Relaxed structures: Hf3Ni4Ge4

In Hf3Ni4Ge4, every Ni atom was replaced by Ru or Pt. Each began in the structure of Hf3Ni4Ge4, and the atoms and the lattice relaxed within its symmetry.

Hf3Ni4Ge4 (Immm), relaxed in r2SCAN (VASP):
{"group": "Immm", "cell": {"a": 3.881, "b": 6.463, "c": 12.829}, "sites": [["Ge", "4h", 0, 0.2001, 0.5], ["Ge", "4i", 0, 0, 0.2131], ["Hf", "2a", 0, 0, 0], ["Hf", "4j", 0, 0.5, 0.1286], ["Ni", "8l", 0, 0.2997, 0.3232]]}

Hf3Ni4Ge4 (Immm), relaxed in PBEsol (VASP):
{"group": "Immm", "cell": {"a": 3.869, "b": 6.433, "c": 12.775}, "sites": [["Ge", "4h", 0, 0.2002, 0.5], ["Ge", "4i", 0, 0, 0.2133], ["Hf", "2a", 0, 0, 0], ["Hf", "4j", 0, 0.5, 0.1279], ["Ni", "8l", 0, 0.3, 0.3232]]}

Hf3Ni4Ge4 (Immm), relaxed in vdW-DF3-opt1 (Quantum ESPRESSO):
{"group": "Immm", "cell": {"a": 3.868, "b": 6.441, "c": 12.79}, "sites": [["Ge", "4h", 0, 0.2007, 0.5], ["Ge", "4i", 0, 0, 0.2131], ["Hf", "2a", 0, 0, 0], ["Hf", "4j", 0, 0.5, 0.128], ["Ni", "8l", 0, 0.2995, 0.3233]]}

Hf3Ru4Ge4 (Immm), relaxed in PBEsol (VASP):
{"group": "Immm", "cell": {"a": 3.862, "b": 6.93, "c": 13.159}, "sites": [["Ge", "4h", 0, 0.1927, 0.5], ["Ge", "4i", 0, 0, 0.2184], ["Hf", "2a", 0, 0, 0], ["Hf", "4j", 0, 0.5, 0.1259], ["Ru", "8l", 0, 0.3, 0.3267]]}

Hf3Ru4Ge4 (Immm), relaxed in vdW-DF3-opt1 (Quantum ESPRESSO):
{"group": "Immm", "cell": {"a": 3.861, "b": 6.947, "c": 13.187}, "sites": [["Ge", "4h", 0, 0.1935, 0.5], ["Ge", "4i", 0, 0, 0.2184], ["Hf", "2a", 0, 0, 0], ["Hf", "4j", 0, 0.5, 0.1258], ["Ru", "8l", 0, 0.2996, 0.3268]]}

Hf3Pt4Ge4 (Immm), relaxed in PBEsol (VASP):
{"group": "Immm", "cell": {"a": 4.05, "b": 6.837, "c": 13.272}, "sites": [["Ge", "4h", 0, 0.1912, 0.5], ["Ge", "4i", 0, 0, 0.2102], ["Hf", "2a", 0, 0, 0], ["Hf", "4j", 0, 0.5, 0.1218], ["Pt", "8l", 0, 0.2915, 0.3256]]}

Hf3Pt4Ge4 (Immm), relaxed in vdW-DF3-opt1 (Quantum ESPRESSO):
{"group": "Immm", "cell": {"a": 4.055, "b": 6.846, "c": 13.321}, "sites": [["Ge", "4h", 0, 0.192, 0.5], ["Ge", "4i", 0, 0, 0.2094], ["Hf", "2a", 0, 0, 0], ["Hf", "4j", 0, 0.5, 0.1216], ["Pt", "8l", 0, 0.2903, 0.3257]]}

Hf3Ru4Ge4 (Immm), held on the lattice of Hf3Ni4Ge4, relaxed in r2SCAN (VASP):
{"group": "Immm", "cell": {"a": 3.881, "b": 6.463, "c": 12.829}, "sites": [["Ge", "4h", 0, 0.194, 0.5], ["Ge", "4i", 0, 0, 0.2121], ["Hf", "2a", 0, 0, 0], ["Hf", "4j", 0, 0.5, 0.1252], ["Ru", "8l", 0, 0.2965, 0.326]]}

Hf3Ru4Ge4 (Immm), held on the lattice of Hf3Ni4Ge4, relaxed in PBEsol (VASP):
{"group": "Immm", "cell": {"a": 3.869, "b": 6.433, "c": 12.776}, "sites": [["Ge", "4h", 0, 0.1951, 0.5], ["Ge", "4i", 0, 0, 0.211], ["Hf", "2a", 0, 0, 0], ["Hf", "4j", 0, 0.5, 0.1244], ["Ru", "8l", 0, 0.2961, 0.3253]]}

Hf3Ru4Ge4 (Immm), held on the lattice of Hf3Ni4Ge4, relaxed in vdW-DF3-opt1 (Quantum ESPRESSO):
{"group": "Immm", "cell": {"a": 3.868, "b": 6.441, "c": 12.791}, "sites": [["Ge", "4h", 0, 0.1957, 0.5], ["Ge", "4i", 0, 0, 0.2106], ["Hf", "2a", 0, 0, 0], ["Hf", "4j", 0, 0.5, 0.1243], ["Ru", "8l", 0, 0.2955, 0.3253]]}
